Relaxed structures: W3Mo5N8

The Mo and W atoms of W3Mo5N8 were arranged in different patterns on the sites that they share. All patterns used one cell of 16 atoms with 8 of these sites, and the atoms and the lattice relaxed.

W3Mo5N8 (Pmm2), Pmm2 order with 56% unlike pairs, relaxed in LDA:
{"group": "Pmm2", "cell": {"a": 2.813, "b": 11.301, "c": 4.886}, "sites": [["Mo", "1b", 0, 0.5, 0.0046], ["Mo", "1c", 0.5, 0, 0.5036], ["Mo", "1d", 0.5, 0.5, 0.5023], ["Mo", "2g", 0, 0.2512, 0.0024], ["N", "2g", 0, 0.1217, 0.3356], ["N", "2g", 0, 0.3782, 0.6684], ["N", "2h", 0.5, 0.1196, 0.8367], ["N", "2h", 0.5, 0.3783, 0.1726], ["W", "1a", 0, 0, 0.0033], ["W", "2h", 0.5, 0.2506, 0.5035]]}

W3Mo5N8 (Pmm2), Pmm2 order with 44% unlike pairs, relaxed in r2SCAN:
{"group": "Pmm2", "cell": {"a": 2.838, "b": 11.467, "c": 4.931}, "sites": [["Mo", "1a", 0, 0, 0.0008], ["Mo", "1b", 0, 0.5, 0.0052], ["Mo", "1d", 0.5, 0.5, 0.5021], ["Mo", "2g", 0, 0.2506, 0.0042], ["N", "2g", 0, 0.1187, 0.3409], ["N", "2g", 0, 0.3784, 0.6687], ["N", "2h", 0.5, 0.1201, 0.8318], ["N", "2h", 0.5, 0.3795, 0.1721], ["W", "1c", 0.5, 0, 0.5055], ["W", "2h", 0.5, 0.2513, 0.5017]]}

W3Mo5N8 (Pmm2), Pmm2 order with 44% unlike pairs, relaxed in LDA:
{"group": "Pmm2", "cell": {"a": 2.812, "b": 11.302, "c": 4.887}, "sites": [["Mo", "1a", 0, 0, 0.0012], ["Mo", "1b", 0, 0.5, 0.0047], ["Mo", "1d", 0.5, 0.5, 0.5022], ["Mo", "2g", 0, 0.2505, 0.0038], ["N", "2g", 0, 0.1201, 0.34], ["N", "2g", 0, 0.3779, 0.6692], ["N", "2h", 0.5, 0.1212, 0.8323], ["N", "2h", 0.5, 0.3787, 0.1719], ["W", "1c", 0.5, 0, 0.5051], ["W", "2h", 0.5, 0.2512, 0.5023]]}

W3Mo5N8 (Pmm2), Pmm2 order with 31% unlike pairs, relaxed in r2SCAN:
{"group": "Pmm2", "cell": {"a": 2.845, "b": 11.459, "c": 4.933}, "sites": [["Mo", "1b", 0, 0.5, 0.0038], ["Mo", "2g", 0, 0.2517, 0.0024], ["Mo", "2h", 0.5, 0.2509, 0.5042], ["N", "2g", 0, 0.1177, 0.3368], ["N", "2g", 0, 0.3818, 0.667], ["N", "2h", 0.5, 0.1174, 0.8372], ["N", "2h", 0.5, 0.38, 0.1722], ["W", "1a", 0, 0, 0.0036], ["W", "1c", 0.5, 0, 0.5037], ["W", "1d", 0.5, 0.5, 0.5018]]}

W3Mo5N8 (Pmm2), Pmm2 order with 31% unlike pairs, relaxed in LDA:
{"group": "Pmm2", "cell": {"a": 2.818, "b": 11.284, "c": 4.891}, "sites": [["Mo", "1b", 0, 0.5, 0.0036], ["Mo", "2g", 0, 0.2514, 0.0026], ["Mo", "2h", 0.5, 0.2507, 0.5038], ["N", "2g", 0, 0.1194, 0.3363], ["N", "2g", 0, 0.3804, 0.6679], ["N", "2h", 0.5, 0.1191, 0.8369], ["N", "2h", 0.5, 0.3789, 0.1722], ["W", "1a", 0, 0, 0.0035], ["W", "1c", 0.5, 0, 0.5036], ["W", "1d", 0.5, 0.5, 0.5021]]}
